Relaxed structures: TaW6Mo

One point defect at a time was put into TaW6Mo: Mo vacancy; Mo-on-W antisite (next to 3 Mo, 1 Ta and 4 W). The perfect cell has 32 atoms. Its lattice was held, and the atoms relaxed.

TaW6Mo (R-3m), relaxed in r2SCAN (VASP):
{"group": "R-3m", "cell": {"a": 4.506, "c": 22.036}, "sites": [["Mo", "3a", 0, 0, 0], ["Ta", "3b", 0, 0, 0.5], ["W", "6c", 0, 0, 0.1238], ["W", "6c", 0, 0, 0.2501], ["W", "6c", 0, 0, 0.3739]]}

TaW6Mo (R-3m), relaxed in PBEsol (VASP):
{"group": "R-3m", "cell": {"a": 4.479, "c": 21.91}, "sites": [["Mo", "3a", 0, 0, 0], ["Ta", "3b", 0, 0, 0.5], ["W", "6c", 0, 0, 0.1239], ["W", "6c", 0, 0, 0.2502], ["W", "6c", 0, 0, 0.3739]]}

A neutral Mo vacancy in TaW6Mo (R-3m), 32-atom cell, relaxed in r2SCAN (VASP):
{"group": "R-3m", "cell": {"a": 9.011, "c": 22.036}, "sites": [["Mo", "9e", 0, 0.5, 0], ["Ta", "3b", 0, 0, 0.5], ["Ta", "9d", 0, 0.5, 0.5], ["W", "6c", 0, 0, 0.1219], ["W", "6c", 0, 0, 0.2502], ["W", "6c", 0, 0, 0.3738], ["W", "18h", 0.0003, 0.5001, 0.8762], ["W", "18h", 0.0024, 0.5012, 0.7493], ["W", "18h", 0.0033, 0.5016, 0.6266]]}

A neutral Mo vacancy in TaW6Mo (R-3m), 32-atom cell, relaxed in PBEsol (VASP):
{"group": "R-3m", "cell": {"a": 8.958, "c": 21.91}, "sites": [["Mo", "9e", 0, 0.5, 0], ["Ta", "3b", 0, 0, 0.5], ["Ta", "9d", 0, 0.5, 0.5], ["W", "6c", 0, 0, 0.122], ["W", "6c", 0, 0, 0.2502], ["W", "6c", 0, 0, 0.374], ["W", "18h", 0.0001, 0.5, 0.1239], ["W", "18h", 0.0022, 0.5011, 0.7493], ["W", "18h", 0.0032, 0.5016, 0.6265]]}

A neutral Mo-on-W antisite (next to 3 Mo, 1 Ta and 4 W) in TaW6Mo (R-3m), 32-atom cell, relaxed in r2SCAN (VASP):
{"group": "R3m", "cell": {"a": 9.011, "c": 22.036}, "sites": [["Mo", "3a", 0, 0, 0.5], ["Mo", "3a", 0, 0, 0.874], ["Mo", "9b", 0.0002, 0.5001, 0.5], ["Ta", "3a", 0, 0, 0.9997], ["Ta", "9b", 0.1667, 0.3334, 0.3333], ["W", "3a", 0, 0, 0.1261], ["W", "3a", 0, 0, 0.2499], ["W", "3a", 0, 0, 0.3762], ["W", "3a", 0, 0, 0.6238], ["W", "3a", 0, 0, 0.7503], ["W", "9b", 0, 0.5, 0.1261], ["W", "9b", 0.0001, 0.5, 0.7501], ["W", "9b", 0.1667, 0.3334, 0.2072], ["W", "9b", 0.1667, 0.3334, 0.7095], ["W", "9b", 0.1667, 0.3335, 0.5832], ["W", "9b", 0.1668, 0.3336, 0.9571]]}

A neutral Mo-on-W antisite (next to 3 Mo, 1 Ta and 4 W) in TaW6Mo (R-3m), 32-atom cell, relaxed in PBEsol (VASP):
{"group": "R3m", "cell": {"a": 8.958, "c": 21.91}, "sites": [["Mo", "3a", 0, 0, 0.5], ["Mo", "3a", 0, 0, 0.874], ["Mo", "9b", 0.0002, 0.5001, 0.5001], ["Ta", "3a", 0, 0, 0.9997], ["Ta", "9b", 0.1667, 0.3335, 0.3333], ["W", "3a", 0, 0, 0.126], ["W", "3a", 0, 0, 0.2498], ["W", "3a", 0, 0, 0.3762], ["W", "3a", 0, 0, 0.6239], ["W", "3a", 0, 0, 0.7504], ["W", "9b", 0.0001, 0.5, 0.7502], ["W", "9b", 0.1667, 0.3334, 0.2073], ["W", "9b", 0.1667, 0.3334, 0.7095], ["W", "9b", 0.1667, 0.3334, 0.4594], ["W", "9b", 0.1668, 0.3336, 0.9572], ["W", "9b", 0.1668, 0.3336, 0.5831]]}
